Computed properties of Ta3NbRu4 (I4/mmm)

The starting structure is that of TaRu (Pm-3m), with 1/4 of the Ta replaced by Nb in one ordered arrangement.

How was it computed?
Structure relaxed by PBE in the program VASP. Relaxed separately: the machine-learned potential MACE-MPA-0.

Computing times, on virtual CPUs of a shared server
Method | k-points | One run
PBE (VASP) | 9×9×9 | 4.2 min on 1 CPU
MACE-MPA-0 | n/a | under 1 s on 1 CPU
One run is the wall time to compute the 8-atom cell from scratch, at fixed geometry with those k-points, plus any analysis of its bands, orbitals and charges, which differs between methods.

A machine-learned potential finds that this structure, once disturbed, distorts and gains at least 16 meV per atom. The density of states is a broadened average over interpolated bands, and can be 20% or more from the value at the Fermi level itself. The k-mesh alone can make changes of about 3% in the density of states, so its trend here is hardly resolved.

Where are the atoms?
The crystal is tetragonal (I4/mmm). Its primitive cell in POSCAR format:
Ta3NbRu4
1.0
0 -3.0633 -3.0633
0 -3.0633 3.0633
-6.8402 0 -3.0633
Nb Ru Ta
1 4 3
Direct
0 0 0
0.8673 0.6327 0.2655
0.6327 0.8673 0.7345
0.3673 0.1327 0.2655
0.1327 0.3673 0.7345
0.7497 0.2503 0.5006
0.5 0.5 0
0.2503 0.7497 0.4994

What is known of its stability?
At 0 K, MACE-MPA-0 finds no imaginary vibration in a supercell of 32 atoms.

What does the calculation predict?
Formation energy (eV/atom): PBE gives −0.290, MACE-MPA-0 gives −0.300
Volume per atom (Å³): PBE gives 16.05, MACE-MPA-0 gives 16.18
Bulk modulus (GPa): MACE-MPA-0 gives 212
Density of states at E_F (states/eV per atom): PBE gives 0.87

It has no band gap in PBE, and the states at the Fermi level are mainly Ru d and Ta d.